Relaxed structures: Pt2Pd2Mg

In Pt2Pd2Mg, a fraction x of the Mg atoms was replaced by Cd. Every composition used one cell of 10 atoms with 2 of these sites, and the atoms and the lattice relaxed.

Pt2Pd2Mg (Immm), relaxed in optPBE-vdW (VASP):
{"group": "Immm", "cell": {"a": 2.835, "b": 3.967, "c": 14.015}, "sites": [["Mg", "2a", 0, 0, 0], ["Pd", "4i", 0, 0, 0.2013], ["Pt", "4i", 0, 0, 0.4022]]}

Pt4Pd4MgCd (C2/m), relaxed in PBEsol (our DFT code) (doubtful: it relaxed to a cell whose proportions differ from the given one's by over 8%):
{"group": "C2/m", "cell": {"a": 4.843, "b": 13.779, "c": 4.844, "beta": 110.0}, "sites": [["Cd", "2a", 0, 0, 0], ["Mg", "2d", 0, 0.5, 0.5], ["Pd", "4g", 0, 0.2021, 0], ["Pd", "4h", 0, 0.2986, 0.5], ["Pt", "4g", 0, 0.3992, 0], ["Pt", "4h", 0, 0.1008, 0.5]]}

Pt4Pd4MgCd (C2/m), relaxed in optPBE-vdW (VASP):
{"group": "C2/m", "cell": {"a": 4.94, "b": 14.043, "c": 4.94, "beta": 109.93}, "sites": [["Cd", "2a", 0, 0, 0], ["Mg", "2d", 0, 0.5, 0.5], ["Pd", "4g", 0, 0.2026, 0], ["Pd", "4h", 0, 0.2989, 0.5], ["Pt", "4g", 0, 0.3999, 0], ["Pt", "4h", 0, 0.1002, 0.5]]}

Pt4Pd4MgCd (C2/m), relaxed in HSE06 (our DFT code):
{"group": "C2/m", "cell": {"a": 4.899, "b": 13.766, "c": 4.899, "beta": 110.44}, "sites": [["Cd", "2a", 0, 0, 0], ["Mg", "2d", 0, 0.5, 0.5], ["Pd", "4g", 0, 0.2028, 0], ["Pd", "4h", 0, 0.2985, 0.5], ["Pt", "4g", 0, 0.4005, 0], ["Pt", "4h", 0, 0.0995, 0.5]]}
